La2InGaO6 (C2/m)

This crystal was derived from LaInO3 (Imma) by replacing 50% of the In by Ga in an ordered pattern.

Structure relaxed by HSE06 in the program VASP. Also run on that structure: LAK (VASP). Relaxed separately: r2SCAN (VASP) and the machine-learned potential SevenNet-l3i5.

Computing times, on virtual CPUs of a shared Intel Xeon server
Method | k-points | One run
HSE06 (VASP) | 3×3×3 | 6.4 min on 16 CPUs
r2SCAN (VASP) | 7×7×7 | 3.1 min on 8 CPUs
LAK (VASP) | 7×7×7 | 9.7 min on 4 CPUs
mTASK (VASP) | 7×7×7 | 22 min on 4 CPUs
SevenNet-l3i5 | n/a | under 1 s on 1 CPU
One run is the wall time to compute the 10-atom cell from scratch, at fixed geometry with those k-points, plus any analysis of its bands, orbitals and charges, which differs between methods. Semilocal runs correct the energies, forces and stresses of HSE06 (VASP) for a coarse k-mesh, and a single run's time leaves them out.

A machine-learned potential finds that this structure, once disturbed, distorts and gains at least 20 meV per atom. The HSE06 k-mesh is coarse, which can put its gap about 0.05 eV off.

The crystal is monoclinic, C2/m (No. 12), with a = 9.783 Å, b = 5.632 Å, c = 5.679 Å, β = 124.4°. Its sites are O 4i (0.260, 0, 0.157), 8j (0.059, 0.257, 0.321); Ga 2d (0, 1/2, 1/2); In 2a (0, 0, 0); La 4i (0.248, 0, 0.732). La has 5 O at 2.35 to 2.49 Å; In has 6 O at 2.14 to 2.17 Å; Ga has 6 O at 1.97 to 2.04 Å.

Property | Method and value
Band gap (eV) | HSE06 gives 4.80, r2SCAN gives 3.83, LAK gives 4.21
Formation energy (eV/atom) | HSE06 gives −2.721, r2SCAN gives −2.902, SevenNet-l3i5 gives −2.571
Volume per atom (Å³) | HSE06 gives 12.91, r2SCAN gives 12.97, SevenNet-l3i5 gives 13.34
Bulk modulus (GPa) | SevenNet-l3i5 gives 146
Harmonic-mean electron mass (m_e) | r2SCAN gives 0.448

In HSE06 the conduction edge is mainly In s, Ga s and O s.

At 0 K, SevenNet-l3i5 finds it unstable, with imaginary vibration in a supercell of 80 atoms (down to 81i cm⁻¹).